Relaxed structures: FePd9Ag2

In FePd9Ag2, one Ag atom in 4 was replaced by In or Au. All runs used one cell of 24 atoms, in which the atoms and the lattice relaxed.

FePd9Ag2 (P4/mmm), spin-polarized, relaxed in PBEsol:
{"group": "P4/mmm", "cell": {"a": 3.891, "c": 11.629}, "sites": [["Ag", "2g", 0, 0, 0.33], ["Fe", "1a", 0, 0, 0], ["Pd", "1c", 0.5, 0.5, 0], ["Pd", "2e", 0, 0.5, 0.5], ["Pd", "2h", 0.5, 0.5, 0.3289], ["Pd", "4i", 0, 0.5, 0.1578]]}

In substituting for Ag in FePd9Ag2 (P4/mmm), 1 in 4, spin-polarized, relaxed in r2SCAN:
{"group": "I4mm", "cell": {"a": 5.565, "c": 23.545}, "sites": [["Ag", "2a", 0, 0, 0.1646], ["Ag", "2a", 0, 0, 0.335], ["Ag", "2a", 0, 0, 0.6647], ["Fe", "2a", 0, 0, 0.0001], ["Fe", "2a", 0, 0, 0.5002], ["In", "2a", 0, 0, 0.8344], ["Pd", "4b", 0, 0.5, 0.0004], ["Pd", "4b", 0, 0.5, 0.1638], ["Pd", "4b", 0, 0.5, 0.3359], ["Pd", "8c", 0.2497, 0.2497, 0.9219], ["Pd", "8c", 0.2498, 0.2498, 0.7496], ["Pd", "8c", 0.25, 0.25, 0.0786]]}

In substituting for Ag in FePd9Ag2 (P4/mmm), 1 in 4, spin-polarized, relaxed in PBEsol:
{"group": "I4mm", "cell": {"a": 5.51, "c": 23.356}, "sites": [["Ag", "2a", 0, 0, 0.1645], ["Ag", "2a", 0, 0, 0.335], ["Ag", "2a", 0, 0, 0.6647], ["Fe", "2a", 0, 0, 0.0003], ["Fe", "2a", 0, 0, 0.5005], ["In", "2a", 0, 0, 0.8344], ["Pd", "4b", 0, 0.5, 0.0005], ["Pd", "4b", 0, 0.5, 0.164], ["Pd", "4b", 0, 0.5, 0.3357], ["Pd", "8c", 0.2497, 0.2497, 0.2494], ["Pd", "8c", 0.2499, 0.2499, 0.9218], ["Pd", "8c", 0.2499, 0.2499, 0.0789]]}

Au substituting for Ag in FePd9Ag2 (P4/mmm), 1 in 4, spin-polarized, relaxed in r2SCAN:
{"group": "I4mm", "cell": {"a": 5.557, "c": 23.486}, "sites": [["Ag", "2a", 0, 0, 0.1651], ["Ag", "2a", 0, 0, 0.3351], ["Ag", "2a", 0, 0, 0.6647], ["Au", "2a", 0, 0, 0.8349], ["Fe", "2a", 0, 0, 0.0006], ["Fe", "2a", 0, 0, 0.4996], ["Pd", "4b", 0, 0.5, 0.0001], ["Pd", "4b", 0, 0.5, 0.1641], ["Pd", "4b", 0, 0.5, 0.3358], ["Pd", "8c", 0.2497, 0.2497, 0.9215], ["Pd", "8c", 0.2499, 0.2499, 0.7498], ["Pd", "8c", 0.25, 0.25, 0.0786]]}

Au substituting for Ag in FePd9Ag2 (P4/mmm), 1 in 4, spin-polarized, relaxed in PBEsol:
{"group": "I4mm", "cell": {"a": 5.503, "c": 23.286}, "sites": [["Ag", "2a", 0, 0, 0.1651], ["Ag", "2a", 0, 0, 0.3351], ["Ag", "2a", 0, 0, 0.6648], ["Au", "2a", 0, 0, 0.8349], ["Fe", "2a", 0, 0, 0.0006], ["Fe", "2a", 0, 0, 0.4997], ["Pd", "4b", 0, 0.5, 0.0001], ["Pd", "4b", 0, 0.5, 0.1643], ["Pd", "4b", 0, 0.5, 0.3356], ["Pd", "8c", 0.2497, 0.2497, 0.9213], ["Pd", "8c", 0.2499, 0.2499, 0.7498], ["Pd", "8c", 0.25, 0.25, 0.5789]]}
